Relaxed structures: BAs

In a sheet of BAs, one As atom in 16 was replaced by C, O or Ge. All runs used one cell of 32 atoms, in which the atoms and the in-plane lattice relaxed.

C substituting for As in a sheet of BAs, 1 in 16, spin-polarized, relaxed in PBEsol:
32
Lattice="13.2838 -0.0147 0 -6.6292 11.5114 0 0 0 13" pbc="T T F"
B 3.311 0.002 6.5
B 6.642 -0.007 6.5
B 9.973 -0.005 6.5
B 0 0.366 6.5
C 0.002 1.917 6.5
As 3.2 1.919 6.5
As 6.644 1.921 6.5
As 10.088 1.911 6.5
B -1.34 2.694 6.5
B 1.346 2.691 6.5
B 4.924 2.854 6.5
B 8.365 2.85 6.5
As -1.598 4.686 6.5
As 1.608 4.682 6.5
As 4.974 4.781 6.5
As 8.32 4.777 6.5
B -3.27 5.712 6.5
B 0.006 5.74 6.5
B 3.283 5.705 6.5
B 6.648 5.745 6.5
As -3.322 7.668 6.5
As 0.008 7.664 6.5
As 3.338 7.661 6.5
As 6.65 7.676 6.5
B -1.652 8.63 6.5
B 1.671 8.626 6.5
B -4.987 8.694 6.5
B 5.007 8.683 6.5
As -1.653 10.55 6.5
As 1.676 10.546 6.5
As 5.059 10.644 6.5
As -5.036 10.655 6.5

O substituting for As in a sheet of BAs, 1 in 16, spin-polarized, relaxed in PBEsol:
32
Lattice="13.2349 -0.0146 0 -6.6048 11.4691 0 0 0 13" pbc="T T F"
B 3.308 -0.003 6.5
B 6.617 -0.002 6.5
B 9.927 -0.011 6.5
B 0 0.341 6.5
O 0.002 1.91 6.5
As 3.17 1.905 6.5
As 6.619 1.909 6.5
As 10.069 1.897 6.5
B -1.356 2.697 6.5
B 1.362 2.694 6.5
B 8.343 2.848 6.5
B 4.898 2.852 6.5
As -1.577 4.657 6.5
As 1.587 4.653 6.5
As 4.956 4.763 6.5
As 8.289 4.76 6.5
B -3.261 5.68 6.5
B 0.006 5.73 6.5
B 3.273 5.672 6.5
B 6.624 5.724 6.5
As -3.306 7.642 6.5
As 0.008 7.633 6.5
As 3.322 7.635 6.5
As 6.626 7.648 6.5
B -1.65 8.595 6.5
B 1.669 8.592 6.5
B -4.98 8.665 6.5
B 4.999 8.654 6.5
As -1.65 10.513 6.5
As 1.673 10.509 6.5
As -5.02 10.635 6.5
As 5.043 10.624 6.5

Ge substituting for As in a sheet of BAs, 1 in 16, spin-polarized, relaxed in PBEsol:
32
Lattice="13.4742 -0.0149 0 -6.7242 11.6765 0 0 0 13" pbc="T T F"
B 3.366 -0.002 6.5
B 6.737 -0.006 6.5
B 10.108 -0.009 6.5
Ge 0.002 1.945 6.5
As 6.739 1.935 6.5
As 10.102 1.944 6.5
As 3.376 1.951 6.5
B 1.708 2.927 6.5
B 5.061 2.908 6.5
B 8.419 2.905 6.5
B 11.772 2.916 6.5
As -1.69 4.864 6.5
As 1.701 4.86 6.5
As 5.056 4.856 6.5
As 8.428 4.852 6.5
B -3.362 5.845 6.5
B 0.006 5.831 6.5
B 3.375 5.837 6.5
B 6.743 5.827 6.5
As -3.358 7.785 6.5
As 0.009 7.77 6.5
As 3.375 7.777 6.5
As 6.746 7.774 6.5
B 1.695 8.749 6.5
B 5.057 8.743 6.5
B -5.038 8.754 6.5
B -1.676 8.753 6.5
As -5.047 10.692 6.5
As -1.681 10.703 6.5
As 1.704 10.699 6.5
As 5.071 10.681 6.5
B 6.75 11.638 6.5
